Relaxed structures: TaNb2Mo2Si10

One point defect at a time was put into TaNb2Mo2Si10: Si vacancy (next to 2 Mo, 5 Si and 3 Ta); Ta-on-Nb antisite; Mo vacancy. The perfect cell has 45 atoms. Its lattice was held, and the atoms relaxed.

TaNb2Mo2Si10 (Fmmm), relaxed in r2SCAN+SOC:
{"group": "Fmmm", "cell": {"a": 4.597, "b": 8.022, "c": 22.932}, "sites": [["Mo", "8i", 0, 0, 0.0994], ["Nb", "8i", 0, 0, 0.3002], ["Si", "8h", 0, 0.1665, 0], ["Si", "16m", 0, 0.1664, 0.4001], ["Si", "16m", 0, 0.1668, 0.1988], ["Ta", "4b", 0, 0, 0.5]]}

A neutral Si vacancy (next to 2 Mo, 5 Si and 3 Ta) in TaNb2Mo2Si10 (Fmmm), 45-atom cell, relaxed in r2SCAN:
{"group": "Fmm2", "cell": {"a": 13.791, "b": 22.936, "c": 8.02}, "sites": [["Mo", "8c", 0, 0.1024, 0.0044], ["Mo", "16e", 0.1676, 0.0993, 0.4994], ["Nb", "8c", 0, 0.2002, 0.5003], ["Nb", "16e", 0.1671, 0.1999, 0.9999], ["Si", "4a", 0, 0, 0.1642], ["Si", "8c", 0, 0.0997, 0.3333], ["Si", "8c", 0, 0.1008, 0.6684], ["Si", "8c", 0, 0.1984, 0.1671], ["Si", "8c", 0, 0.199, 0.8331], ["Si", "8d", 0.166, 0, 0.3326], ["Si", "8d", 0.1681, 0, 0.6645], ["Si", "16e", 0.1623, 0.0983, 0.8335], ["Si", "16e", 0.1664, 0.1986, 0.3333], ["Si", "16e", 0.1664, 0.1985, 0.6669], ["Si", "16e", 0.1669, 0.0999, 0.167], ["Ta", "4a", 0, 0, 0.5001], ["Ta", "8d", 0.165, 0, 0.9974]]}

A neutral Si vacancy (next to 2 Mo, 5 Si and 3 Ta) in TaNb2Mo2Si10 (Fmmm), 45-atom cell, relaxed in PBEsol:
{"group": "Fmm2", "cell": {"a": 13.727, "b": 22.834, "c": 8.024}, "sites": [["Mo", "8c", 0, 0.1022, 0.0042], ["Mo", "16e", 0.1675, 0.0993, 0.4992], ["Nb", "8c", 0, 0.2001, 0.5006], ["Nb", "16e", 0.1671, 0.1999, 0.9999], ["Si", "4a", 0, 0, 0.1637], ["Si", "8c", 0, 0.0997, 0.6697], ["Si", "8c", 0, 0.0999, 0.3331], ["Si", "8c", 0, 0.1985, 0.1671], ["Si", "8c", 0, 0.199, 0.8329], ["Si", "8d", 0.1664, 0, 0.3323], ["Si", "8d", 0.1667, 0, 0.6652], ["Si", "16e", 0.1628, 0.0987, 0.8335], ["Si", "16e", 0.1663, 0.1988, 0.3332], ["Si", "16e", 0.1664, 0.1986, 0.667], ["Si", "16e", 0.167, 0.0999, 0.1671], ["Ta", "4a", 0, 0, 0.4981], ["Ta", "8d", 0.1648, 0, 0.9972]]}

A neutral Ta-on-Nb antisite in TaNb2Mo2Si10 (Fmmm), 45-atom cell, relaxed in r2SCAN:
{"group": "Fmm2", "cell": {"a": 8.02, "b": 13.791, "c": 22.936}, "sites": [["Mo", "4a", 0, 0, 0.2338], ["Mo", "4a", 0, 0, 0.4329], ["Mo", "8c", 0, 0.1665, 0.7337], ["Mo", "8c", 0, 0.1667, 0.9329], ["Nb", "4a", 0, 0, 0.0332], ["Nb", "8c", 0, 0.1664, 0.5333], ["Nb", "8c", 0, 0.1666, 0.1335], ["Si", "8d", 0.1663, 0, 0.7335], ["Si", "8d", 0.1663, 0, 0.9332], ["Si", "8d", 0.1664, 0, 0.3334], ["Si", "8d", 0.1669, 0, 0.532], ["Si", "8d", 0.1671, 0, 0.1345], ["Si", "16e", 0.1664, 0.1667, 0.2334], ["Si", "16e", 0.1664, 0.1667, 0.4332], ["Si", "16e", 0.1665, 0.1667, 0.8334], ["Si", "16e", 0.1667, 0.1667, 0.0321], ["Si", "16e", 0.1668, 0.1668, 0.6345], ["Ta", "4a", 0, 0, 0.6334], ["Ta", "4a", 0, 0, 0.8333], ["Ta", "8c", 0, 0.1667, 0.3333]]}

A neutral Ta-on-Nb antisite in TaNb2Mo2Si10 (Fmmm), 45-atom cell, relaxed in PBEsol:
{"group": "Fmm2", "cell": {"a": 8.024, "b": 13.727, "c": 22.834}, "sites": [["Mo", "4a", 0, 0, 0.2338], ["Mo", "4a", 0, 0, 0.4329], ["Mo", "8c", 0, 0.1665, 0.7337], ["Mo", "8c", 0, 0.1667, 0.9329], ["Nb", "4a", 0, 0, 0.0332], ["Nb", "8c", 0, 0.1665, 0.5333], ["Nb", "8c", 0, 0.1666, 0.1336], ["Si", "8d", 0.1664, 0, 0.9333], ["Si", "8d", 0.1665, 0, 0.3334], ["Si", "8d", 0.1665, 0, 0.7335], ["Si", "8d", 0.167, 0, 0.1344], ["Si", "8d", 0.1671, 0, 0.5321], ["Si", "16e", 0.1665, 0.1667, 0.2334], ["Si", "16e", 0.1665, 0.1667, 0.4333], ["Si", "16e", 0.1665, 0.1667, 0.8334], ["Si", "16e", 0.1668, 0.1667, 0.0323], ["Si", "16e", 0.1669, 0.1669, 0.6344], ["Ta", "4a", 0, 0, 0.6334], ["Ta", "4a", 0, 0, 0.8333], ["Ta", "8c", 0, 0.1667, 0.3333]]}

A neutral Mo vacancy in TaNb2Mo2Si10 (Fmmm), 45-atom cell, relaxed in r2SCAN:
{"group": "Fmm2", "cell": {"a": 8.02, "b": 13.791, "c": 22.936}, "sites": [["Mo", "4a", 0, 0, 0.7668], ["Mo", "8c", 0, 0.1648, 0.0672], ["Mo", "8c", 0, 0.1663, 0.2668], ["Nb", "4a", 0, 0, 0.3673], ["Nb", "4a", 0, 0, 0.9666], ["Nb", "8c", 0, 0.1665, 0.866], ["Nb", "8c", 0, 0.1675, 0.466], ["Si", "8d", 0.1589, 0, 0.0665], ["Si", "8d", 0.1626, 0, 0.6631], ["Si", "8d", 0.1651, 0, 0.4723], ["Si", "8d", 0.1667, 0, 0.2661], ["Si", "8d", 0.167, 0, 0.8656], ["Si", "16e", 0.1643, 0.1669, 0.5667], ["Si", "16e", 0.167, 0.166, 0.7662], ["Si", "16e", 0.1672, 0.1674, 0.1668], ["Si", "16e", 0.1673, 0.1663, 0.3656], ["Si", "16e", 0.1678, 0.1674, 0.9678], ["Ta", "4a", 0, 0, 0.1662], ["Ta", "8c", 0, 0.1665, 0.667]]}

A neutral Mo vacancy in TaNb2Mo2Si10 (Fmmm), 45-atom cell, relaxed in PBEsol:
{"group": "Fmm2", "cell": {"a": 8.024, "b": 13.727, "c": 22.834}, "sites": [["Mo", "4a", 0, 0, 0.7668], ["Mo", "8c", 0, 0.165, 0.0672], ["Mo", "8c", 0, 0.1664, 0.2668], ["Nb", "4a", 0, 0, 0.3673], ["Nb", "4a", 0, 0, 0.9666], ["Nb", "8c", 0, 0.1666, 0.8661], ["Nb", "8c", 0, 0.1675, 0.466], ["Si", "8d", 0.1592, 0, 0.0665], ["Si", "8d", 0.1626, 0, 0.6626], ["Si", "8d", 0.1649, 0, 0.4722], ["Si", "8d", 0.167, 0, 0.2662], ["Si", "8d", 0.1671, 0, 0.8659], ["Si", "16e", 0.1644, 0.166, 0.5666], ["Si", "16e", 0.1671, 0.166, 0.7664], ["Si", "16e", 0.1672, 0.1674, 0.1668], ["Si", "16e", 0.1673, 0.1663, 0.3657], ["Si", "16e", 0.1678, 0.1674, 0.9677], ["Ta", "4a", 0, 0, 0.1663], ["Ta", "8c", 0, 0.1666, 0.6671]]}

A neutral Mo vacancy in TaNb2Mo2Si10 (Fmmm), 45-atom cell, relaxed in r2SCAN+SOC:
{"group": "Fmm2", "cell": {"a": 8.022, "b": 13.792, "c": 22.932}, "sites": [["Mo", "4a", 0, 0, 0.7667], ["Mo", "8c", 0, 0.1648, 0.0672], ["Mo", "8c", 0, 0.1664, 0.2668], ["Nb", "4a", 0, 0, 0.3672], ["Nb", "4a", 0, 0, 0.9666], ["Nb", "8c", 0, 0.1666, 0.866], ["Nb", "8c", 0, 0.1674, 0.466], ["Si", "8d", 0.159, 0, 0.0665], ["Si", "8d", 0.1627, 0, 0.6631], ["Si", "8d", 0.1652, 0, 0.4722], ["Si", "8d", 0.1668, 0, 0.2661], ["Si", "8d", 0.167, 0, 0.8656], ["Si", "16e", 0.1644, 0.1669, 0.5667], ["Si", "16e", 0.167, 0.166, 0.7662], ["Si", "16e", 0.1672, 0.1674, 0.1668], ["Si", "16e", 0.1673, 0.1663, 0.3657], ["Si", "16e", 0.1678, 0.1674, 0.9678], ["Ta", "4a", 0, 0, 0.1663], ["Ta", "8c", 0, 0.1665, 0.667]]}
